Relaxed structures: Sn3PtS8

In Sn3PtS8, one S atom in 16 (site 1 of 4) was replaced by Cl or Sb. All runs used one cell of 24 atoms, in which the atoms and the lattice relaxed.

Sn3PtS8 (P-1), relaxed in PBE+D3(BJ) (GPAW):
{"group": "P-1", "cell": {"a": 3.643, "b": 6.299, "c": 11.711, "alpha": 105.48, "beta": 98.92, "gamma": 90.0}, "sites": [["Pt", "1a", 0, 0, 0], ["S", "2i", 0.062, 0.7499, 0.1244], ["S", "2i", 0.1831, 0.5148, 0.3657], ["S", "2i", 0.316, 0.98, 0.6324], ["S", "2i", 0.4425, 0.7962, 0.8847], ["Sn", "1e", 0.5, 0.5, 0], ["Sn", "2i", 0.2506, 0.2497, 0.5012]]}

Cl substituting for S (site 1 of 4) in Sn3PtS8 (P-1), 1 in 16, relaxed in PBE+D3(BJ) (GPAW):
24
Lattice="-1.5693 3.6602 6.1236 1.5673 3.657 -6.1222 -11.7185 -1.8262 0.2752" pbc="T T T"
S -0.27 3.666 -4.552
Sn 0.769 1.829 -3.061
S -3.512 3.654 -3.052
Sn 0.782 5.489 -3.056
Cl -6.756 1.832 -2.821
S -9.904 1.83 -1.283
Sn -5.422 3.728 -1.34
S -1.027 1.829 -1.215
S -1.022 5.489 -1.219
Pt -0.014 0.002 -0.002
S -4.31 1.83 -0.04
Pt -0.018 3.658 -0.001
S -4.181 5.488 0.005
S -7.423 -0.02 0.286
S -7.425 3.681 0.286
S -10.719 0.006 1.483
S -10.726 3.662 1.487
S -1.842 3.653 1.572
Sn -6.14 5.489 1.613
Sn -6.275 1.83 1.652
S -5.079 3.662 3.07
S -8.232 1.83 3.339
S -11.472 1.838 4.835
Sn -6.991 3.591 4.783

Sb substituting for S (site 1 of 4) in Sn3PtS8 (P-1), 1 in 16, spin-polarized, relaxed in PBE+D3(BJ) (GPAW):
24
Lattice="-1.5518 3.6562 6.1208 1.5517 3.6569 -6.1212 -11.6296 -1.8282 0.2674" pbc="T T T"
S -0.275 3.652 -4.559
Sn -4.551 1.831 -4.419
S -3.379 3.694 -3.043
Sb -7.07 1.829 -2.925
Sn -5.379 0.011 -1.378
Sn -5.38 3.649 -1.379
S -9.81 1.828 -1.315
S -1.026 1.814 -1.221
S -1.025 5.494 -1.219
S -4.192 1.83 0.022
Pt -0.017 3.655 -0.012
S -4.224 5.487 -0.022
S -7.343 -0.002 0.318
S -7.344 3.663 0.318
S -10.623 0.001 1.475
S -10.621 3.651 1.472
S -1.839 3.658 1.559
Sn -6.169 1.831 1.674
Sn -0.802 1.835 3.052
S -4.931 3.626 3.078
Sn -0.796 5.474 3.055
S -8.142 1.83 3.335
S -11.358 1.825 4.812
Pt -1.553 3.654 6.115
